Relaxed structures: BaRh2In9

In BaRh2In9, one In atom in 18 (10-fold site) was replaced by Ge, Cd or Hg. All runs used one cell of 24 atoms, in which the atoms and the lattice relaxed.

Ge substituting for In (10-fold site) in BaRh2In9 (P6/mmm), 1 in 18, relaxed in r2SCAN:
{"group": "Amm2", "cell": {"a": 8.587, "b": 8.98, "c": 15.273}, "sites": [["Ba", "4c", 0.2535, 0, 0.9909], ["Ge", "2b", 0.5, 0, 0.7839], ["In", "2a", 0, 0, 0.2067], ["In", "2a", 0, 0, 0.7931], ["In", "2b", 0.5, 0, 0.2044], ["In", "4c", 0.2489, 0, 0.5025], ["In", "4d", 0, 0.1871, 0.3977], ["In", "4d", 0, 0.1879, 0.6063], ["In", "4e", 0.5, 0.1832, 0.3962], ["In", "4e", 0.5, 0.1904, 0.6035], ["In", "8f", 0.2534, 0.2499, 0.2521], ["Rh", "4c", 0.2483, 0, 0.3337], ["Rh", "4c", 0.2577, 0, 0.671]]}

Ge substituting for In (10-fold site) in BaRh2In9 (P6/mmm), 1 in 18, relaxed in PBEsol:
{"group": "Amm2", "cell": {"a": 8.435, "b": 8.952, "c": 15.214}, "sites": [["Ba", "4c", 0.2528, 0, 0.9926], ["Ge", "2b", 0.5, 0, 0.784], ["In", "2a", 0, 0, 0.2054], ["In", "2a", 0, 0, 0.7944], ["In", "2b", 0.5, 0, 0.2038], ["In", "4c", 0.2493, 0, 0.5019], ["In", "4d", 0, 0.1885, 0.398], ["In", "4d", 0, 0.1887, 0.6058], ["In", "4e", 0.5, 0.1857, 0.3964], ["In", "4e", 0.5, 0.1917, 0.6031], ["In", "8f", 0.2531, 0.2493, 0.7524], ["Rh", "4c", 0.2483, 0, 0.3331], ["Rh", "4c", 0.2569, 0, 0.6705]]}

Ge substituting for In (10-fold site) in BaRh2In9 (P6/mmm), 1 in 18, relaxed in HSE06:
{"group": "Amm2", "cell": {"a": 8.564, "b": 8.966, "c": 15.274}, "sites": [["Ba", "4c", 0.2536, 0, 0.9919], ["Ge", "2b", 0.5, 0, 0.7836], ["In", "2a", 0, 0, 0.2071], ["In", "2a", 0, 0, 0.7929], ["In", "2b", 0.5, 0, 0.2045], ["In", "4c", 0.2485, 0, 0.5022], ["In", "4d", 0, 0.1872, 0.3973], ["In", "4d", 0, 0.1878, 0.6063], ["In", "4e", 0.5, 0.1828, 0.3962], ["In", "4e", 0.5, 0.1896, 0.6036], ["In", "8f", 0.2536, 0.2496, 0.7522], ["Rh", "4c", 0.2485, 0, 0.3335], ["Rh", "4c", 0.2574, 0, 0.6705]]}

Ge substituting for In (10-fold site) in BaRh2In9 (P6/mmm), 1 in 18, relaxed in HISS:
{"group": "Amm2", "cell": {"a": 8.562, "b": 8.911, "c": 15.163}, "sites": [["Ba", "4c", 0.2546, 0, 0.9903], ["Ge", "2b", 0.5, 0, 0.7839], ["In", "2a", 0, 0, 0.2076], ["In", "2a", 0, 0, 0.7925], ["In", "2b", 0.5, 0, 0.2048], ["In", "4c", 0.2479, 0, 0.5025], ["In", "4d", 0, 0.1863, 0.3972], ["In", "4d", 0, 0.1874, 0.6067], ["In", "4e", 0.5, 0.1811, 0.3963], ["In", "4e", 0.5, 0.1891, 0.6037], ["In", "8f", 0.2536, 0.2497, 0.252], ["Rh", "4c", 0.2484, 0, 0.3338], ["Rh", "4c", 0.2582, 0, 0.6711]]}

Cd substituting for In (10-fold site) in BaRh2In9 (P6/mmm), 1 in 18, relaxed in r2SCAN:
{"group": "Amm2", "cell": {"a": 8.583, "b": 8.862, "c": 15.485}, "sites": [["Ba", "4c", 0.2501, 0, 0.0019], ["Cd", "2a", 0, 0, 0.7957], ["In", "2a", 0, 0, 0.2082], ["In", "2b", 0.5, 0, 0.2079], ["In", "2b", 0.5, 0, 0.7907], ["In", "4c", 0.2488, 0, 0.4976], ["In", "4d", 0, 0.1856, 0.6054], ["In", "4d", 0, 0.1922, 0.3966], ["In", "4e", 0.5, 0.1894, 0.395], ["In", "4e", 0.5, 0.1911, 0.6027], ["In", "8f", 0.2455, 0.2444, 0.7525], ["Rh", "4c", 0.2507, 0, 0.3317], ["Rh", "4c", 0.2556, 0, 0.663]]}

Cd substituting for In (10-fold site) in BaRh2In9 (P6/mmm), 1 in 18, relaxed in PBEsol:
{"group": "Amm2", "cell": {"a": 8.442, "b": 8.816, "c": 15.424}, "sites": [["Ba", "4c", 0.2506, 0, 0.0013], ["Cd", "2a", 0, 0, 0.7957], ["In", "2a", 0, 0, 0.2073], ["In", "2b", 0.5, 0, 0.2073], ["In", "2b", 0.5, 0, 0.7914], ["In", "4c", 0.2491, 0, 0.4977], ["In", "4d", 0, 0.1874, 0.6047], ["In", "4d", 0, 0.1936, 0.3971], ["In", "4e", 0.5, 0.1909, 0.3955], ["In", "4e", 0.5, 0.1929, 0.6025], ["In", "8f", 0.245, 0.2442, 0.7527], ["Rh", "4c", 0.2507, 0, 0.3318], ["Rh", "4c", 0.2553, 0, 0.663]]}

Cd substituting for In (10-fold site) in BaRh2In9 (P6/mmm), 1 in 18, relaxed in HSE06:
{"group": "Amm2", "cell": {"a": 8.567, "b": 8.863, "c": 15.472}, "sites": [["Ba", "4c", 0.2503, 0, 0.0019], ["Cd", "2a", 0, 0, 0.7952], ["In", "2a", 0, 0, 0.2086], ["In", "2b", 0.5, 0, 0.2082], ["In", "2b", 0.5, 0, 0.7903], ["In", "4c", 0.249, 0, 0.4978], ["In", "4d", 0, 0.1849, 0.6056], ["In", "4d", 0, 0.191, 0.3964], ["In", "4e", 0.5, 0.1887, 0.3948], ["In", "4e", 0.5, 0.1904, 0.603], ["In", "8f", 0.2457, 0.2449, 0.7522], ["Rh", "4c", 0.2508, 0, 0.3318], ["Rh", "4c", 0.2558, 0, 0.6632]]}

Cd substituting for In (10-fold site) in BaRh2In9 (P6/mmm), 1 in 18, relaxed in HISS:
{"group": "Amm2", "cell": {"a": 8.535, "b": 8.822, "c": 15.39}, "sites": [["Ba", "4c", 0.2502, 0, 0.0019], ["Cd", "2a", 0, 0, 0.7949], ["In", "2a", 0, 0, 0.2087], ["In", "2b", 0.5, 0, 0.2085], ["In", "2b", 0.5, 0, 0.7901], ["In", "4c", 0.2489, 0, 0.4978], ["In", "4d", 0, 0.1845, 0.6057], ["In", "4d", 0, 0.1903, 0.3962], ["In", "4e", 0.5, 0.1883, 0.3947], ["In", "4e", 0.5, 0.19, 0.6031], ["In", "8f", 0.2456, 0.245, 0.7522], ["Rh", "4c", 0.2509, 0, 0.3318], ["Rh", "4c", 0.2559, 0, 0.6633]]}

Hg substituting for In (10-fold site) in BaRh2In9 (P6/mmm), 1 in 18, relaxed in r2SCAN:
{"group": "Amm2", "cell": {"a": 8.59, "b": 8.848, "c": 15.498}, "sites": [["Ba", "4c", 0.25, 0, 0.0018], ["Hg", "2a", 0, 0, 0.8127], ["In", "2a", 0, 0, 0.2062], ["In", "2b", 0.5, 0, 0.2075], ["In", "2b", 0.5, 0, 0.7888], ["In", "4c", 0.2559, 0, 0.4963], ["In", "4d", 0, 0.1823, 0.6048], ["In", "4d", 0, 0.1863, 0.398], ["In", "4e", 0.5, 0.1913, 0.3926], ["In", "4e", 0.5, 0.1933, 0.6028], ["In", "8f", 0.2412, 0.2421, 0.7524], ["Rh", "4c", 0.2498, 0, 0.3302], ["Rh", "4c", 0.2571, 0, 0.6611]]}

Hg substituting for In (10-fold site) in BaRh2In9 (P6/mmm), 1 in 18, relaxed in PBEsol:
{"group": "Amm2", "cell": {"a": 8.448, "b": 8.808, "c": 15.424}, "sites": [["Ba", "4c", 0.2498, 0, 0.0004], ["Hg", "2a", 0, 0, 0.8093], ["In", "2a", 0, 0, 0.2054], ["In", "2b", 0.5, 0, 0.207], ["In", "2b", 0.5, 0, 0.7897], ["In", "4c", 0.2557, 0, 0.4968], ["In", "4d", 0, 0.1847, 0.6041], ["In", "4d", 0, 0.1883, 0.3985], ["In", "4e", 0.5, 0.1923, 0.3935], ["In", "4e", 0.5, 0.1948, 0.6029], ["In", "8f", 0.2412, 0.2423, 0.7528], ["Rh", "4c", 0.2498, 0, 0.3306], ["Rh", "4c", 0.2559, 0, 0.6617]]}

Hg substituting for In (10-fold site) in BaRh2In9 (P6/mmm), 1 in 18, relaxed in HSE06:
{"group": "Amm2", "cell": {"a": 8.569, "b": 8.848, "c": 15.481}, "sites": [["Ba", "4c", 0.2499, 0, 0.0012], ["Hg", "2a", 0, 0, 0.8086], ["In", "2a", 0, 0, 0.2071], ["In", "2b", 0.5, 0, 0.2078], ["In", "2b", 0.5, 0, 0.7887], ["In", "4c", 0.2546, 0, 0.4969], ["In", "4d", 0, 0.1826, 0.6052], ["In", "4d", 0, 0.1867, 0.3976], ["In", "4e", 0.5, 0.1902, 0.393], ["In", "4e", 0.5, 0.1922, 0.6031], ["In", "8f", 0.2424, 0.2431, 0.7522], ["Rh", "4c", 0.2499, 0, 0.3308], ["Rh", "4c", 0.2565, 0, 0.6618]]}

Hg substituting for In (10-fold site) in BaRh2In9 (P6/mmm), 1 in 18, relaxed in HISS:
{"group": "Amm2", "cell": {"a": 8.533, "b": 8.807, "c": 15.402}, "sites": [["Ba", "4c", 0.2499, 0, 0.0009], ["Hg", "2a", 0, 0, 0.8074], ["In", "2a", 0, 0, 0.2074], ["In", "2b", 0.5, 0, 0.2079], ["In", "2b", 0.5, 0, 0.7886], ["In", "4c", 0.2541, 0, 0.4971], ["In", "4d", 0, 0.1826, 0.6052], ["In", "4d", 0, 0.1866, 0.3973], ["In", "4e", 0.5, 0.1896, 0.393], ["In", "4e", 0.5, 0.1917, 0.6033], ["In", "8f", 0.2426, 0.2434, 0.7522], ["Rh", "4c", 0.2501, 0, 0.331], ["Rh", "4c", 0.2563, 0, 0.662]]}
